Bi12HfO20 (I23)

This crystal was derived from Bi12TiO20 (I23) by replacing Ti by Hf.

The geometry is from HSE06 (VASP, 520 eV cutoff) under symmetry constraints. Single-point runs followed with G0W0@PBEsol (VASP). Values from r2SCAN (VASP) follow a separate relaxation.

Computing times, on virtual CPUs of a shared Intel Xeon server
Method | k-points | One run
HSE06 (VASP) | 2×2×2 | 29 min on 16 CPUs
r2SCAN (VASP) | 3×3×3 | 4.5 min on 6 CPUs
MS1 (VASP) | 3×3×3 | 5.6 min on 4 CPUs
r2SCAN+rVV10 (VASP) | 3×3×3 | 10 min on 2 CPUs
G0W0@PBEsol (VASP) | 2×2×2 | 24 min on 16 CPUs
One run is the wall time to compute the 33-atom cell from scratch, at fixed geometry with those k-points, plus any analysis of its bands, orbitals and charges, which differs between methods. Semilocal runs correct the energies, forces and stresses of HSE06 (VASP) for a coarse k-mesh, and a single run's time leaves them out.

The G0W0@PBEsol gap is rough, as its basis and k-mesh aren't fully converged. Spin-orbit coupling is left out of the properties listed below, though the crystal holds Bi. The HSE06 k-mesh is coarse, which can put its gap about 0.05 eV off.

Property | HSE06 | G0W0@PBEsol | r2SCAN
Band gap (eV) | 3.51 | 3.13 | 2.69
Formation energy (eV/atom) | −1.370 | n/a | −1.528
Volume per atom (Å³) | 16.45 | n/a | 16.36
Harmonic-mean electron mass (m_e) | n/a | n/a | 0.538
Harmonic-mean hole mass (m_e) | n/a | n/a | 0.94

In HSE06 the gap is indirect; the valence edge is mainly O p.

At 0 K, the machine-learned potential MACE-MPA-0 finds no imaginary vibration at the zone centre.

data_Bi12HfO20
_symmetry_space_group_name_H-M 'I23'
_symmetry_Int_Tables_number 197
_cell_length_a 10.277
_cell_length_b 10.277
_cell_length_c 10.277
_cell_angle_alpha 90
_cell_angle_beta 90
_cell_angle_gamma 90
loop_
_atom_site_label
_atom_site_fract_x
_atom_site_fract_y
_atom_site_fract_z
O1 0.3147 0.3147 0.3147
O2 0.1096 0.1096 0.1096
O3 0.0135 0.2577 0.3658
Hf1 0 0 0
Bi1 0.0147 0.6808 0.1771

Hf has 4 O at 1.95 Å; Bi has 5 O at 2.06 to 2.60 Å.